Orthorhombic AgCu2Al from first principles

AgCu2Al was derived from PtCu2Al (Pmm2) by replacing Pt by Ag.

The geometry is from r2SCAN (our DFT code, 500 eV cutoff) under symmetry constraints. Values from PBEsol (our DFT code) follow a separate relaxation.

Computing times, on virtual CPUs of a shared AMD EPYC server
Method | k-points | One run
r2SCAN (our DFT code) | 14×11×7 | 85 s on 1 CPU
PBEsol (our DFT code) | 14×11×7 | 43 s on 1 CPU
SCAN+rVV10 (VASP) | 14×11×7 | not given
r2SCAN+rVV10 (our DFT code) | 14×11×7 | 50 s on 1 CPU
HSE06 (our DFT code) | 11×9×6 | 67 s on 4 CPUs
One run is the wall time to compute the 4-atom cell from scratch, at fixed geometry with those k-points, plus any analysis of its bands, orbitals and charges, which differs between methods.

The cell's proportions changed by 31% as it relaxed. The plasma energy is the unscreened one, from the bands' slopes on the Fermi surface, which was sampled on a fine grid of its own, and not on the k-mesh. It is not the plasmon's energy, which is shifted by transitions between bands. Among metals that have been measured, Drude fits to optical data mostly come within 10% of such values for simple and noble metals. They are up to about 40% lower for transition metals and their compounds, and lower still for strongly correlated ones. The mean over directions is a root mean square. The product ρλ of resistivity and mean free path follows from the Fermi surface alone, which was sampled on a fine grid of its own, and not on the k-mesh. It assumes one mean free path λ for all electrons, and gives neither ρ nor λ by itself. The smaller it is, the less resistivity a thin film's or wire's surfaces add. As a guide to real films it is rough: among metals that have been measured, fits to resistivity against thickness match it for some, and are larger for most, at times tenfold. The mean over directions is a harmonic one.

data_AgCu2Al
_symmetry_space_group_name_H-M 'Pmm2'
_symmetry_Int_Tables_number 25
_cell_length_a 2.97
_cell_length_b 3.075
_cell_length_c 5.978
_cell_angle_alpha 90
_cell_angle_beta 90
_cell_angle_gamma 90
loop_
_atom_site_label
_atom_site_fract_x
_atom_site_fract_y
_atom_site_fract_z
Al1 0.5 0.5 0.232
Cu1 0 0 0.0056
Cu2 0.5 0.5 0.7926
Ag1 0 0 0.5177

At 0 K, PBEsol finds no imaginary vibration at the zone centre, though the machine-learned potential PET-OMat-S finds it unstable, with imaginary vibration in a supercell of 16 atoms (down to 34i cm⁻¹).

Formation energy (eV/atom): r2SCAN gives −0.058, PBEsol gives −0.082
Volume per atom (Å³): r2SCAN gives 13.65, PBEsol gives 13.46
Drude plasma energy (mean over directions), in eV: r2SCAN gives 8.27, PBEsol gives 8.19
Resistivity times mean free path, ρλ (mean over directions), in 10⁻¹⁶ Ω m²: r2SCAN gives 8.48, PBEsol gives 8.29

It has no band gap in r2SCAN. It has none in HSE06 either. Local-orbital PBEsol in the program CP2K has no result, as it failed a test of convergence.